Relaxed structures: SrPd2InSn

The outermost plane of Sn on both faces of a (100) film of SrPd2InSn was replaced by Si, Ge or Pb. The film has 20 atoms in its cell. They relaxed, at the in-plane lattice that an earlier step gave it.

A (100) film of SrPd2InSn, about 9 Å thick (on the ordered crystal's own axes), relaxed in PBEsol:
20
Lattice="4.6059 0 0 0 10.7374 0 0 0 19.9957" pbc="T T F"
Sn 0 1.385 6.121
In 2.303 5.371 6.619
Pd 0 3.95 6.724
Pd 2.303 0.235 6.766
Sr 0 8.297 6.801
Pd 0 0.105 8.475
Sr 2.303 2.584 8.755
In 0 5.45 8.941
Pd 2.303 6.981 8.853
Sn 2.303 9.626 9.043
Sn 0 1.111 10.953
Pd 0 3.756 11.142
In 2.303 5.288 11.055
Sr 0 8.154 11.24
Pd 2.303 10.633 11.52
Sr 2.303 2.441 13.195
Pd 0 10.503 13.23
Pd 2.303 6.787 13.271
In 0 5.367 13.376
Sn 2.303 9.352 13.875

A (100) film of SrPd2InSn, about 9 Å thick (on the ordered crystal's own axes), with Si for the outermost Sn, relaxed in PBEsol:
20
Lattice="4.6059 0 0 0 10.7374 0 0 0 20.7547" pbc="T T F"
Si 0 1.373 6.937
In 2.303 5.202 6.987
Pd 2.303 0.576 7.185
Pd 0 3.693 7.159
Sr 0 8.249 7.192
Pd 0 0.123 8.885
Pd 2.303 6.943 9.109
Sr 2.303 2.606 9.341
In 0 5.366 9.305
Sn 2.303 9.626 9.315
Sn 0 1.111 11.44
In 2.303 5.371 11.45
Sr 0 8.131 11.414
Pd 0 3.795 11.646
Pd 2.303 10.615 11.87
Sr 2.303 2.488 13.562
Pd 2.303 7.044 13.596
Pd 0 10.161 13.57
In 0 5.536 13.767
Si 2.303 9.364 13.818

A (100) film of SrPd2InSn, about 9 Å thick (on the ordered crystal's own axes), with Ge for the outermost Sn, relaxed in PBEsol:
20
Lattice="4.6059 0 0 0 10.7374 0 0 0 20.7547" pbc="T T F"
Ge 0 1.354 6.772
In 2.303 5.258 7.001
Pd 2.303 0.437 7.167
Pd 0 3.765 7.157
Sr 0 8.283 7.191
Pd 0 0.124 8.876
Pd 2.303 6.964 9.154
Sr 2.303 2.593 9.261
In 0 5.397 9.309
Sn 2.303 9.633 9.356
Sn 0 1.104 11.399
In 2.303 5.34 11.446
Sr 0 8.145 11.494
Pd 0 3.774 11.6
Pd 2.303 10.614 11.878
Sr 2.303 2.454 13.564
Pd 2.303 6.972 13.597
Pd 0 10.3 13.588
In 0 5.479 13.754
Ge 2.303 9.384 13.983

A (100) film of SrPd2InSn, about 9 Å thick (on the ordered crystal's own axes), with Pb for the outermost Sn, relaxed in PBEsol:
20
Lattice="4.6059 0 0 0 10.7374 0 0 0 20.7547" pbc="T T F"
Pb 0 1.394 6.326
In 2.303 5.398 7.008
Pd 2.303 0.172 7.148
Pd 0 4.002 7.107
Sr 0 8.293 7.188
Pd 0 0.111 8.833
Sr 2.303 2.577 9.107
Pd 2.303 6.994 9.25
In 0 5.464 9.332
Sn 2.303 9.636 9.447
Sn 0 1.101 11.308
In 2.303 5.274 11.423
Pd 0 3.744 11.505
Sr 0 8.16 11.648
Pd 2.303 10.626 11.922
Sr 2.303 2.444 13.567
Pd 2.303 6.736 13.647
Pd 0 10.565 13.607
In 0 5.339 13.746
Pb 2.303 9.343 14.429
